Relaxed structures: MgMnVP2O8F2

One point defect at a time was put into MgMnVP2O8F2: O vacancy (site 3 of 4); O vacancy (site 4 of 4); P vacancy. The perfect cell has 30 atoms. Its lattice was held, and the atoms relaxed.

MgMnVP2O8F2 (P-1), spin-polarized, relaxed in r2SCAN:
{"group": "P-1", "cell": {"a": 5.119, "b": 5.392, "c": 7.214, "alpha": 109.86, "beta": 108.9, "gamma": 90.25}, "sites": [["F", "2i", 0.155, 0.8901, 0.2469], ["Mg", "1a", 0, 0, 0], ["Mn", "1c", 0, 0.5, 0], ["O", "2i", 0.1879, 0.6842, 0.8736], ["O", "2i", 0.306, 0.3022, 0.0895], ["O", "2i", 0.3412, 0.3172, 0.6284], ["O", "2i", 0.3443, 0.7862, 0.6144], ["P", "2i", 0.3902, 0.6141, 0.7492], ["V", "1f", 0.5, 0, 0.5]]}

MgMnVP2O8F2 (P-1), spin-polarized, relaxed in PBEsol:
{"group": "P-1", "cell": {"a": 5.147, "b": 5.387, "c": 7.217, "alpha": 110.03, "beta": 108.97, "gamma": 90.06}, "sites": [["F", "2i", 0.1624, 0.8909, 0.2507], ["Mg", "1a", 0, 0, 0], ["Mn", "1c", 0, 0.5, 0], ["O", "2i", 0.1841, 0.6845, 0.8693], ["O", "2i", 0.3069, 0.2973, 0.0865], ["O", "2i", 0.3441, 0.3207, 0.6238], ["O", "2i", 0.3483, 0.7977, 0.6174], ["P", "2i", 0.392, 0.6189, 0.75], ["V", "1f", 0.5, 0, 0.5]]}

MgMnVP2O8F2 (P-1), spin-polarized, relaxed in r2SCAN+rVV10:
{"group": "P-1", "cell": {"a": 5.096, "b": 5.379, "c": 7.181, "alpha": 109.86, "beta": 108.91, "gamma": 90.61}, "sites": [["F", "2i", 0.1534, 0.891, 0.2467], ["Mg", "1a", 0, 0, 0], ["Mn", "1c", 0, 0.5, 0], ["O", "2i", 0.1851, 0.6845, 0.8725], ["O", "2i", 0.3073, 0.3037, 0.089], ["O", "2i", 0.3366, 0.3102, 0.6317], ["O", "2i", 0.3422, 0.7749, 0.6075], ["P", "2i", 0.3878, 0.6094, 0.7478], ["V", "1f", 0.5, 0, 0.5]]}

A neutral O vacancy (site 3 of 4) in MgMnVP2O8F2 (P-1), 30-atom cell, spin-polarized, relaxed in r2SCAN:
29
Lattice="2.8035 -2.5394 -6.3249 2.3242 -2.8649 6.4084 -5.1093 -5.3784 0.0378" pbc="T T T"
O 1.418 -3.939 -5.752
P 0.285 -4.065 -4.624
O 2.407 -5.187 -2.46
O -2.639 -5.299 -2.388
O 2.47 -2.647 -2.356
P 2.524 -3.941 -1.569
F 0.211 -1.219 -1.601
F 0.289 -6.611 -1.479
O -1.231 -4.054 -0.762
O 3.865 -4.033 -0.818
O 1.378 -3.99 -0.519
Mn 0 -8.08 0.095
Mg 0.066 -5.402 0.1
Mg 5.083 -5.405 0.061
Mn -0.005 -2.695 0.06
O -1.374 -6.733 0.631
O -3.874 -6.727 0.873
O 1.263 -6.802 0.972
F -0.178 -4.176 1.638
F -0.239 -9.546 1.679
P -2.541 -6.754 1.652
O 2.691 -5.436 2.446
O -2.482 -8.017 2.495
O -2.491 -5.452 2.47
V 3.666 -4.146 3.204
V -1.287 -4.224 3.295
O -0.238 -5.615 4.024
P -0.234 -6.896 4.869
O -1.415 -6.891 5.866

A neutral O vacancy (site 3 of 4) in MgMnVP2O8F2 (P-1), 30-atom cell, spin-polarized, relaxed in PBEsol:
29
Lattice="2.8208 -2.5402 -6.3258 2.3263 -2.8506 6.3979 -5.1462 -5.3817 0.036" pbc="T T T"
O 1.434 -3.941 -5.752
P 0.296 -4.069 -4.617
O -2.669 -5.304 -2.389
O 2.387 -5.219 -2.433
O 2.471 -2.662 -2.385
P 2.526 -3.939 -1.564
F 0.218 -1.224 -1.603
F 0.298 -6.606 -1.518
O -1.244 -4.05 -0.772
O 3.89 -4.019 -0.839
O 1.381 -3.984 -0.507
Mn -0.015 -2.683 0.045
Mn -0.004 -8.08 0.094
Mg 0.064 -5.397 0.098
Mg 5.103 -5.392 0.054
O -1.379 -6.74 0.609
O -3.898 -6.715 0.872
O 1.255 -6.818 0.965
P -2.553 -6.752 1.635
F -0.268 -9.528 1.669
F -0.208 -4.166 1.658
O -2.472 -5.425 2.445
O 2.682 -5.426 2.429
O -2.508 -8.007 2.496
V 3.676 -4.129 3.195
V -1.32 -4.202 3.276
O -0.273 -5.587 4.012
P -0.261 -6.879 4.858
O -1.445 -6.872 5.867

A neutral O vacancy (site 3 of 4) in MgMnVP2O8F2 (P-1), 30-atom cell, spin-polarized, relaxed in r2SCAN+rVV10:
29
Lattice="2.7906 -2.5463 -6.2878 2.3314 -2.8617 6.3744 -5.0696 -5.3501 0.0275" pbc="T T T"
O 1.432 -3.994 -5.72
P 0.297 -4.136 -4.577
O 2.398 -5.117 -2.481
O -2.618 -5.213 -2.431
O 2.518 -2.577 -2.281
P 2.537 -3.903 -1.557
F 0.185 -1.216 -1.589
F 0.282 -6.574 -1.472
O -1.199 -4.017 -0.783
O 3.868 -4.041 -0.793
O 1.384 -3.963 -0.505
Mn 0.004 -2.691 0.029
Mn 0.038 -8.069 0.092
Mg 0.09 -5.394 0.109
Mg 5.075 -5.418 0.066
O -1.337 -6.735 0.626
O 1.23 -1.374 0.804
O 1.286 -6.819 0.969
P -2.516 -6.763 1.636
F -0.166 -4.153 1.613
F -0.192 -9.547 1.656
O -2.481 -8.048 2.444
O 2.724 -5.555 2.501
O -2.477 -5.475 2.466
V -1.308 -4.153 3.24
V 3.673 -4.15 3.191
O -0.226 -5.519 4.021
P -0.205 -6.827 4.815
O -1.375 -6.856 5.832

A neutral O vacancy (site 4 of 4) in MgMnVP2O8F2 (P-1), 30-atom cell, spin-polarized, relaxed in r2SCAN:
29
Lattice="2.8035 -2.5394 -6.3249 2.3242 -2.8649 6.4084 -5.1093 -5.3784 0.0378" pbc="T T T"
O 1.455 -3.954 -5.735
P 0.303 -3.952 -4.621
O 0.35 -5.438 -4.041
V 1.38 -6.656 -3.102
O -2.608 -5.084 -2.516
O 2.451 -5.15 -2.449
O 2.43 -2.608 -2.268
F 0.21 -1.208 -1.63
F 0.256 -6.585 -1.504
P 2.529 -3.942 -1.536
O -1.22 -3.982 -0.793
O -1.24 -9.39 -0.732
O 1.376 -4.005 -0.48
Mn 0.04 -8.085 0.125
Mg 0.018 -5.399 0.084
Mn -0.001 -2.703 0.059
O -1.365 -6.766 0.63
O 1.249 -1.392 0.81
O 1.27 -6.767 0.986
F -0.224 -9.62 1.693
P -2.533 -6.86 1.653
F -0.222 -4.218 1.665
O -2.497 -8.246 2.312
O -2.479 -5.689 2.61
V -1.369 -9.472 3.277
O -0.306 -5.399 4.153
P -0.241 -6.768 4.838
O -1.4 -6.873 5.868
Mg 2.311 -2.871 6.367

A neutral O vacancy (site 4 of 4) in MgMnVP2O8F2 (P-1), 30-atom cell, spin-polarized, relaxed in PBEsol:
29
Lattice="2.8208 -2.5402 -6.3258 2.3263 -2.8506 6.3979 -5.1462 -5.3817 0.036" pbc="T T T"
O 1.453 -3.94 -5.757
P 0.315 -3.906 -4.613
O 0.378 -5.411 -4.028
V 1.377 -6.649 -3.117
O -2.646 -5.138 -2.495
O 2.464 -5.18 -2.435
O 2.385 -2.625 -2.321
F 0.229 -1.199 -1.643
F 0.257 -6.592 -1.523
P 2.525 -3.949 -1.54
O -1.262 -9.35 -0.759
O -1.24 -4.003 -0.802
O 1.375 -3.997 -0.479
Mn 0.039 -8.074 0.128
Mg 0.02 -5.398 0.074
Mn -0.023 -2.704 0.072
O -1.374 -6.772 0.61
O 1.258 -1.394 0.817
O 1.266 -6.757 0.982
P -2.548 -6.845 1.638
F -0.247 -9.593 1.688
F -0.231 -4.212 1.665
O -2.492 -8.233 2.333
O -2.492 -5.654 2.585
V -1.383 -9.447 3.274
O -0.334 -5.418 4.112
P -0.27 -6.77 4.837
O -1.437 -6.864 5.868
Mg 2.301 -2.857 6.356

A neutral O vacancy (site 4 of 4) in MgMnVP2O8F2 (P-1), 30-atom cell, spin-polarized, relaxed in r2SCAN+rVV10:
29
Lattice="2.7906 -2.5463 -6.2878 2.3314 -2.8617 6.3744 -5.0696 -5.3501 0.0275" pbc="T T T"
O 1.45 -3.966 -5.717
P 0.317 -3.94 -4.578
O 0.339 -5.435 -4.016
V 1.382 -6.646 -3.085
O -2.594 -5.055 -2.538
O 2.447 -5.128 -2.45
O 2.45 -2.584 -2.24
F 0.199 -1.221 -1.628
F 0.269 -6.576 -1.488
P 2.538 -3.928 -1.528
O -1.183 -3.973 -0.815
O -1.193 -9.367 -0.738
O 1.387 -3.987 -0.467
Mn 0.004 -2.697 0.047
Mn 0.078 -8.067 0.141
Mg 0.037 -5.387 0.086
O -1.341 -6.748 0.624
O 1.235 -1.398 0.809
O 1.289 -6.729 0.999
P -2.508 -6.85 1.645
F -0.214 -4.196 1.649
F -0.179 -9.608 1.675
O 2.589 -2.895 2.254
O -2.459 -5.688 2.614
V -1.338 -9.465 3.237
O -0.268 -5.367 4.123
P -0.206 -6.744 4.791
O -1.348 -6.851 5.838
Mg 2.321 -2.871 6.32

A neutral P vacancy in MgMnVP2O8F2 (P-1), 30-atom cell, spin-polarized, relaxed in r2SCAN:
29
Lattice="2.8035 -2.5394 -6.3249 2.3242 -2.8649 6.4084 -5.1093 -5.3784 0.0378" pbc="T T T"
O 1.547 -4.026 -5.825
O 0.341 -5.662 -3.93
V 1.338 -6.58 -3.169
O -2.643 -5.159 -2.384
O 2.39 -5.189 -2.379
O 2.467 -2.598 -2.319
F 0.235 -6.584 -1.597
F 0.327 -1.157 -1.609
P 2.518 -3.915 -1.521
O -1.234 -9.349 -0.753
O -1.24 -3.996 -0.698
O 1.36 -3.927 -0.494
Mn -0.11 -2.634 0.049
Mn 0.12 -8.039 0.086
Mg 0.048 -5.379 0.066
Mg 5.088 -5.394 0.076
O -1.371 -6.807 0.543
O 1.153 -6.918 0.788
O 1.247 -1.387 0.882
P -2.49 -6.856 1.615
F -0.247 -9.585 1.737
F -0.192 -4.206 1.725
O -2.412 -8.185 2.367
O -2.32 -5.65 2.532
O 2.66 -5.317 2.645
V 3.643 -4.233 3.176
O -0.297 -5.439 4.19
P -0.247 -6.78 4.873
O -1.436 -6.857 5.921

A neutral P vacancy in MgMnVP2O8F2 (P-1), 30-atom cell, spin-polarized, relaxed in PBEsol:
29
Lattice="2.8208 -2.5402 -6.3258 2.3263 -2.8506 6.3979 -5.1462 -5.3817 0.036" pbc="T T T"
O 1.581 -4.049 -5.835
O 0.353 -5.623 -3.939
V 1.338 -6.567 -3.181
O -2.659 -5.177 -2.355
O 2.394 -5.198 -2.365
O 2.476 -2.593 -2.309
F 0.233 -6.587 -1.618
F 0.325 -1.162 -1.62
P 2.521 -3.915 -1.509
O -1.264 -9.35 -0.736
O -1.256 -3.973 -0.686
O 1.348 -3.925 -0.484
Mn -0.114 -2.64 0.049
Mn 0.097 -8.036 0.092
Mg 0.024 -5.381 0.056
Mg 5.117 -5.384 0.067
O -1.408 -6.819 0.489
O 1.1 -6.929 0.786
O 1.243 -1.4 0.875
P -2.511 -6.853 1.589
F -0.247 -9.574 1.742
F -0.198 -4.184 1.722
O -2.41 -8.17 2.366
O -2.335 -5.617 2.477
O 2.687 -5.305 2.611
V 3.666 -4.221 3.17
O -0.318 -5.424 4.16
P -0.272 -6.759 4.863
O -1.478 -6.824 5.91

A neutral P vacancy in MgMnVP2O8F2 (P-1), 30-atom cell, spin-polarized, relaxed in r2SCAN+rVV10:
29
Lattice="2.7906 -2.5463 -6.2878 2.3314 -2.8617 6.3744 -5.0696 -5.3501 0.0275" pbc="T T T"
O 1.529 -4.032 -5.779
O 0.33 -5.704 -3.952
V 1.343 -6.574 -3.154
O 2.372 -5.152 -2.396
O -2.631 -5.109 -2.42
O 2.485 -2.565 -2.296
F 0.242 -6.562 -1.589
F 0.317 -1.154 -1.597
P 2.524 -3.894 -1.518
O -1.187 -9.322 -0.769
O -1.211 -3.992 -0.71
O 1.375 -3.907 -0.482
Mn 0.16 -8.019 0.088
Mg 0.075 -5.365 0.067
Mg 5.073 -5.396 0.08
Mn -0.107 -2.626 0.055
O -1.339 -6.792 0.544
O 1.193 -6.894 0.784
O 1.238 -1.374 0.885
P -2.463 -6.847 1.609
F -0.217 -9.556 1.715
F -0.168 -4.201 1.715
O -2.412 -8.2 2.326
O -2.277 -5.673 2.563
O 2.671 -5.359 2.655
V 3.633 -4.24 3.158
O -0.25 -5.388 4.179
P -0.212 -6.747 4.829
O -1.391 -6.833 5.885
